CdBe3S3Se (Pmm2)

This crystal was derived from CdZn3S3Se (Pmm2; itself made from ZnS by substitution) by replacing Zn by Be.

The geometry is from r2SCAN (VASP, 500 eV cutoff) under symmetry constraints. Single-point runs followed with the hybrid HSE06 (VASP). Values from PBEsol (GPAW) and the machine-learned potential PET-OMAD-S follow a separate relaxation.

Computing times, on virtual CPUs of a shared AMD EPYC server
Method | k-points | One run
r2SCAN (VASP) | 7×7×3 | not given
r2SCAN (GPAW) | 7×7×3 | 3.3 min on 2 CPUs
PBEsol (GPAW) | 7×7×3 | 1.9 min on 2 CPUs
revPBE0 (VASP) | 4×4×2 | not given
HSE06 (VASP) | 8×8×4 | not given
PET-OMAD-S | n/a | under 1 s on 1 CPU
One run is the wall time to compute the 8-atom cell from scratch, at fixed geometry with those k-points, plus any analysis of its bands, orbitals and charges, which differs between methods. HSE06 (VASP) takes its exact exchange from every second k-point along each axis.

The formation energy's elemental references include the S8 molecule.

The crystal is orthorhombic (Pmm2). Its primitive cell in extended XYZ format, in Å:
8
Lattice="3.6221 0 0 0 3.6226 0 0 0 10.6966" pbc="T T T"
S 0 1.811 6.615
S 1.811 0 8.927
S 0 1.811 1.705
Be 1.811 1.811 2.84
Be 0 0 5.449
Be 1.811 1.811 7.79
Se 1.811 0 4.146
Cd 0 0 10.663

Cd has 4 S at 2.51 Å.

Property | r2SCAN | HSE06 | PBEsol | PET-OMAD-S
Band gap (eV) | 3.07 | 3.58 | 2.46 | n/a
Formation energy (eV/atom) | −0.987 | n/a | −0.865 | −0.868
Volume per atom (Å³) | 17.54 | n/a | 17.20 | 17.12
Bulk modulus (GPa) | n/a | n/a | n/a | 79

In r2SCAN the gap is nearly direct; the valence edge is mainly S p and Se p.

At 0 K, PET-OMAD-S finds no imaginary vibration in a supercell of 32 atoms.